MoB2 (P63/mmc)

The starting structure is that of WB2 (P6_3/mmc), with W replaced by Mo.

The geometry is from PBE (Quantum ESPRESSO, 40 Ry cutoff) under symmetry constraints. Values from the machine-learned potential PET-OMat-S follow a separate relaxation.

Computing times, on virtual CPUs of a shared server
Method | k-points | One run
PBE (Quantum ESPRESSO) | 13×13×3 | 1.9 min on 2 CPUs
SCAN (VASP) | 13×13×3 | not given
PET-OMat-S | n/a | under 1 s on 1 CPU
One run is the wall time to compute the 12-atom cell from scratch, at fixed geometry with those k-points, plus any analysis of its bands, orbitals and charges, which differs between methods.

The density of states is a broadened average over interpolated bands, and can be 20% or more from the value at the Fermi level itself.

Method | Formation energy (eV/atom) | Volume per atom (Å³) | Bulk modulus (GPa) | Density of states within 0.4 eV of E_F (states/eV per atom)
PBE | −0.444 | 9.17 | n/a | 0.28
PET-OMat-S | −0.439 | 9.20 | 308 | n/a

It has no band gap in PBE, and the states at the Fermi level are mainly Mo d.

A sample of this composition has been made, with a cell that fits R-3m (quoted by Quan et al., 2021).

At 0 K, PET-OMat-S finds no imaginary vibration in a supercell of 48 atoms. In PBE another structure, of space group R-3m, lies 5 meV/atom lower.

The crystal is hexagonal (P63/mmc). Its primitive cell in POSCAR format:
MoB2
1.0
3.0176 0 0
-1.5088 2.6133 0
0 0 13.9601
B Mo
8 4
Direct
0.3333 0.6667 0.5227
0.6667 0.3333 0.4773
0 0 0.25
0.3333 0.6667 0.9773
0.6667 0.3333 0.25
0.6667 0.3333 0.0227
0.3333 0.6667 0.75
0 0 0.75
0.3333 0.6667 0.1362
0.6667 0.3333 0.6362
0.3333 0.6667 0.3638
0.6667 0.3333 0.8638